Relaxed structures: Ga5AsSb4

In Ga5AsSb4, every As atom was replaced by N or P. Each began in the structure of Ga5AsSb4, and the atoms and the lattice relaxed within its symmetry.

Ga5AsSb4 (P4/mmm), unstable to distortion according to a learned potential, relaxed in r2SCAN:
{"group": "P4/mmm", "cell": {"a": 3.742, "c": 15.909}, "sites": [["As", "1c", 0.5, 0.5, 0], ["Ga", "1b", 0, 0, 0.5], ["Ga", "2g", 0, 0, 0.085], ["Ga", "2g", 0, 0, 0.2891], ["Sb", "2h", 0.5, 0.5, 0.1926], ["Sb", "2h", 0.5, 0.5, 0.4004]]}

Ga5AsSb4 (P4/mmm), unstable to distortion according to a learned potential, relaxed in LDA:
{"group": "P4/mmm", "cell": {"a": 3.657, "c": 15.72}, "sites": [["As", "1c", 0.5, 0.5, 0], ["Ga", "1b", 0, 0, 0.5], ["Ga", "2g", 0, 0, 0.0859], ["Ga", "2g", 0, 0, 0.2928], ["Sb", "2h", 0.5, 0.5, 0.1924], ["Sb", "2h", 0.5, 0.5, 0.3989]]}

Ga5NSb4 (P4/mmm), unstable to distortion according to a learned potential, relaxed in LDA:
{"group": "P4/mmm", "cell": {"a": 3.876, "c": 13.898}, "sites": [["Ga", "1b", 0, 0, 0.5], ["Ga", "2g", 0, 0, 0.0915], ["Ga", "2g", 0, 0, 0.3035], ["N", "1c", 0.5, 0.5, 0], ["Sb", "2h", 0.5, 0.5, 0.1454], ["Sb", "2h", 0.5, 0.5, 0.3844]]}

Ga5PSb4 (P4/mmm), unstable to distortion according to a learned potential, relaxed in LDA:
{"group": "P4/mmm", "cell": {"a": 3.536, "c": 16.358}, "sites": [["Ga", "1b", 0, 0, 0.5], ["Ga", "2g", 0, 0, 0.079], ["Ga", "2g", 0, 0, 0.2909], ["P", "1c", 0.5, 0.5, 0], ["Sb", "2h", 0.5, 0.5, 0.1839], ["Sb", "2h", 0.5, 0.5, 0.3939]]}
